Computed properties of PbNb2O6 (C2/m)

This crystal was derived from SrNb2O6 (C2/m) by replacing Sr by Pb.

We optimised the atoms and lattice with plane-wave r2SCAN in our DFT code, keeping the symmetry. We then ran the hybrid HSE06 (our DFT code) on the result.

Computing times, on virtual CPUs of a shared AMD EPYC server
Method | k-points | One run
r2SCAN (our DFT code) | 7×7×4 | 36 s on 1 CPU
r2SCAN (VASP) | 7×7×4 | not given
SCAN (VASP) | 7×7×4 | not given
MGGAC (VASP) | 7×7×4 | not given
HSE06 (our DFT code) | 4×4×2 | 36 s on 1 CPU
DD-PBE0+SOC (our DFT code) | 4×4×2 | 2 min on 2 CPUs
HSE06+BSE (VASP) | 6×6×3 | not given
One run is the wall time to compute the 9-atom cell from scratch, at fixed geometry with those k-points, plus any analysis of its bands, orbitals and charges, which differs between methods. One run of DD-PBE0+SOC (our DFT code) leaves out the run for its permittivity. The time of a method with +BSE in its name includes its semilocal bands and screening, but not the run whose gap it borrows.

Spin-orbit coupling is left out of the properties listed below, though the crystal holds Pb. For the thermal conductivity, force constants were fitted to randomly displaced supercells, with k-meshes of their own, for the phonons' Boltzmann equation with three-phonon, four-phonon and isotope scattering. The crystal is perfect, ordered and at its 0 K volume, and conduction and scattering by electrons are left out. With r2SCAN or PBEsol, half of about 90 measured crystals came within a fifth and nine in ten within a factor of 2, not counting the softest and most anharmonic, for which no value is given. Heat that tunnels between modes is added, by Wigner's formula. Where vibrations are sensitive to thermal motion, as here, PBEsol has typically come out a sixth too low. A learned potential lacks long-range dipole forces, and is typically 10 to 25% from DFT.

The crystal is monoclinic, C2/m (No. 12), with a = 10.007 Å, b = 3.859 Å, c = 7.572 Å, β = 113.8°. Its sites are O 4i (0.0130, 0, 0.675), 4i (0.3005, 0, 0.436), 4i (0.6780, 0, 0.140); Pb 2a (0, 0, 0); Nb 4i (0.1766, 0, 0.620).

Property | Method and value
Band gap (eV) | r2SCAN gives 2.89, HSE06 gives 3.71
Formation energy (eV/atom) | r2SCAN gives −2.589
Volume per atom (Å³) | r2SCAN gives 14.86
Mean lattice thermal conductivity at 300 K (W/(m K)) | r2SCAN gives 2.21

In r2SCAN the gap is indirect; the valence edge is mainly O p and Pb s; the conduction edge is mainly Nb d. In VASP, r2SCAN gives a mean lattice thermal conductivity at 300 K of 2.50 W/(m K). Excitons were added by the Bethe-Salpeter equation (HSE06+BSE, in VASP), on r2SCAN bands moved rigidly to the gap of HSE06. In tests, such excitons' binding energies lay 10 to 90% above those of published calculations. The ions are held still. In a polar crystal their screening weakens the real binding, at times severalfold if it is well under 1 eV. The equation's k-mesh and limited bands can put its refractive index 5% off, or 10% near the absorption edge. HSE06's gap is often 1 to 3 eV too narrow in a wide-gap crystal, and about 1 eV in a thin film, which puts the excitons too low by as much, and an index up to 15% too high. In HSE06+BSE, the lowest direct exciton's binding energy is 0.51 eV, the lowest bright exciton's energy is 3.49 eV and the mean refractive index at 589 nm is 2.37. The binding energy counts from the smallest direct gap, and that exciton is bright.

At 0 K, r2SCAN finds no imaginary vibration at the zone centre.